Relaxed structures: Cd3ZnSe2Te2

One point defect at a time was put into Cd3ZnSe2Te2: Cd vacancy (site 3 of 3); Te vacancy (next to 2 Cd and 2 Zn). The perfect cell has 32 atoms. Its lattice was held, and the atoms relaxed.

A neutral Cd vacancy (site 3 of 3) in Cd3ZnSe2Te2 (Pm), 32-atom cell, spin-polarized, relaxed in r2SCAN:
31
Lattice="-7.2185 0 7.5748 7.2631 0 7.6171 7.2408 8.807 0.0211" pbc="T T T"
Se 2.781 2.185 1.216
Cd 3.709 4.397 2.448
Se -0.793 0 2.678
Cd -0.043 4.257 4.963
Cd 7.198 4.55 4.984
Te -4.502 0 5.108
Te 2.595 0 5.211
Te 2.797 4.414 5.185
Te -0.989 1.868 6.232
Te 6.252 6.939 6.253
Te 6.182 2.281 6.372
Zn -3.627 2.148 6.458
Zn 3.52 2.14 6.46
Zn 3.613 6.659 6.479
Zn 10.761 6.667 6.481
Cd 0.087 2.173 8.838
Se 2.788 2.195 8.822
Se 2.803 6.622 8.812
Se 10.029 6.612 8.843
Cd 7.328 6.634 8.859
Cd 0.094 6.718 8.947
Cd 7.334 2.088 8.968
Cd 3.85 0 10.016
Se -0.815 4.408 10.028
Cd 3.731 4.41 10.044
Se 6.425 4.399 10.049
Se -0.865 0 10.093
Cd -3.562 0 10.153
Cd -0.053 0 12.596
Te 2.82 4.393 12.781
Te 6.205 6.526 13.968

A neutral Cd vacancy (site 3 of 3) in Cd3ZnSe2Te2 (Pm), 32-atom cell, spin-polarized, relaxed in PBEsol:
31
Lattice="-7.1544 0 7.5107 7.1937 0 7.5479 7.174 8.7302 0.0186" pbc="T T T"
Se 2.755 2.164 1.207
Cd 3.672 4.359 2.429
Se -0.772 0 2.711
Cd -0.047 4.23 4.927
Cd 7.127 4.5 4.946
Te -4.451 0 5.064
Te 2.773 4.376 5.139
Te 2.504 0 5.161
Te -0.952 1.822 6.14
Te 6.222 6.908 6.158
Te 6.12 2.25 6.319
Zn -3.571 2.133 6.402
Zn 3.474 2.111 6.398
Zn 3.603 6.597 6.421
Zn 10.648 6.619 6.417
Cd 0.072 2.153 8.738
Se 2.775 6.566 8.737
Se 2.756 2.171 8.75
Cd 7.246 6.577 8.757
Se 9.93 6.559 8.769
Cd 7.26 2.061 8.893
Cd 0.086 6.669 8.875
Cd 3.817 0 9.935
Se -0.81 4.369 9.937
Se -0.867 0 9.999
Cd 3.691 4.371 9.958
Se 6.364 4.361 9.955
Cd -3.541 0 10.079
Cd -0.048 0 12.48
Te 2.792 4.354 12.669
Te 6.14 6.48 13.848

A neutral Te vacancy (next to 2 Cd and 2 Zn) in Cd3ZnSe2Te2 (Pm), 32-atom cell, relaxed in r2SCAN:
31
Lattice="-7.2185 0 7.5748 7.2631 0 7.6171 7.2408 8.807 0.0211" pbc="T T T"
Se 2.662 2.187 1.29
Cd 3.702 4.443 2.442
Se -1.192 0 2.478
Cd -0.106 0 4.837
Cd -0.143 4.443 5.002
Cd 7.098 4.364 5.023
Te 2.708 0 5.103
Te 2.727 4.283 5.145
Te 6.346 1.969 6.202
Te -1.121 2.184 6.339
Zn 3.673 2.094 6.447
Te 6.12 6.623 6.36
Zn 10.913 6.713 6.468
Zn -3.614 2.726 6.741
Zn 3.627 6.081 6.762
Se 2.849 2.168 8.788
Se 10.09 6.639 8.809
Cd 7.159 2.142 8.88
Cd 0.18 2.193 8.858
Se 2.685 6.62 8.886
Cd 7.421 6.614 8.88
Cd -0.082 6.665 8.859
Cd -3.403 0 10.019
Se -0.77 0 10.046
Se -0.839 4.392 10.034
Cd 3.724 4.364 10.038
Se 6.402 4.415 10.055
Cd 3.221 0 10.604
Cd 0.928 0 12.26
Te 2.749 4.524 12.741
Te 6.368 6.838 13.798

A neutral Te vacancy (next to 2 Cd and 2 Zn) in Cd3ZnSe2Te2 (Pm), 32-atom cell, relaxed in PBEsol:
31
Lattice="-7.1544 0 7.5107 7.1937 0 7.5479 7.174 8.7302 0.0186" pbc="T T T"
Se 2.627 2.163 1.29
Cd 3.665 4.395 2.417
Se -1.196 0 2.452
Cd -0.108 0 4.792
Cd 7.028 4.323 4.983
Cd -0.146 4.407 4.964
Te 2.681 0 5.053
Te 2.696 4.239 5.093
Te 6.296 1.931 6.137
Te -1.105 2.164 6.287
Te 6.069 6.566 6.305
Zn 3.639 2.078 6.386
Zn 10.813 6.652 6.405
Zn -3.594 2.689 6.676
Zn 3.58 6.042 6.695
Se 2.826 2.146 8.718
Se 10 6.585 8.737
Cd 7.084 2.126 8.798
Cd 0.178 2.172 8.782
Cd -0.09 6.604 8.78
Se 2.646 6.568 8.819
Cd 7.352 6.559 8.801
Cd -3.374 0 9.934
Cd 3.685 4.335 9.947
Se -0.835 4.35 9.947
Se -0.759 0 9.973
Se 6.339 4.38 9.966
Cd 3.195 0 10.493
Cd 0.932 0 12.157
Te 2.715 4.492 12.622
Te 6.316 6.8 13.666
